Orthorhombic CaSe3 from first principles

CaSe3 was modelled from SrS3 (Aea2) by replacing Sr by Ca, then replacing S by Se.

Method
r2SCAN: meta-GGA DFT (our DFT code), gave the structure
HSE06: hybrid DFT (VASP), at the r2SCAN geometry
PBEsol: plane-wave DFT (our DFT code), relaxed for itself

Computing times, on virtual CPUs of a shared AMD EPYC server
Method | k-points | One run
r2SCAN (our DFT code) | 4×5×5 | 76 s on 1 CPU
r2SCAN (VASP) | 4×5×5 | not given
PBEsol (our DFT code) | 4×5×5 | 53 s on 1 CPU
r2SCAN+D3(BJ) (GPAW) | 4×5×5 | not given
mTASK (VASP) | 4×5×5 | not given
ωB97X (VASP) | 2×3×3 | not given
HSE06 (VASP) | 2×3×3 | not given
RPA@r2SCAN (VASP) | n/a | not given
One run is the wall time to compute the 8-atom cell from scratch, at fixed geometry with those k-points, plus any analysis of its bands, orbitals and charges, which differs between methods. The RPA's time for a cell covers about twenty starts of its program, on the primitive cell and several k-meshes, which count as one run.

A machine-learned potential finds that this structure, once disturbed, distorts and gains at least 7 meV per atom.

Properties
Property | Method and value
Band gap (eV) | r2SCAN gives 0.43, HSE06 gives 0.97, PBEsol gives 0.00
Formation energy (eV/atom) | r2SCAN gives −1.039, PBEsol gives −0.904
Volume per atom (Å³) | r2SCAN gives 26.31, PBEsol gives 24.80
Harmonic-mean electron mass (m_e) | r2SCAN gives 0.379
Harmonic-mean hole mass (m_e) | r2SCAN gives 0.58
Highest TO phonon at Γ (cm⁻¹) | PBEsol gives 255

In r2SCAN the gap is direct; the valence edge is mainly Se p; the conduction edge is mainly Se p. ωB97X typically makes a semiconductor's gap 4.2 eV too wide. The hybrid ωB97X in the program VASP disagrees on the band gap, giving 5.56 eV. mTASK in the program VASP disagrees on the harmonic-mean electron mass, giving 0.510 m_e.

Stability
At 0 K, PBEsol finds it unstable, with imaginary vibration at the zone centre (down to 58i cm⁻¹). The RPA's numerical error is about 5 meV per atom in a crystal with a clear gap and 15 in one without, or at times three times that, so it doesn't resolve smaller differences. In RPA@r2SCAN (VASP), at the r2SCAN geometry, this crystal's formation energy from the elements is −1.043 eV/atom.

Structure
The crystal is orthorhombic (Aea2). Its primitive cell in fractional coordinates:
a, b, c = 7.034, 5.489, 5.489 Å; α, β, γ = 96.63°, 90°, 90°
Se 0 0.4478 0.4478
Se 0.5 0.9478 0.9478
Se 0.1568 0.8306 0.4753
Se 0.8432 0.4753 0.8306
Se 0.3432 0.3306 0.9753
Se 0.6568 0.9753 0.3306
Ca 0 0.9944 0.9944
Ca 0.5 0.4944 0.4944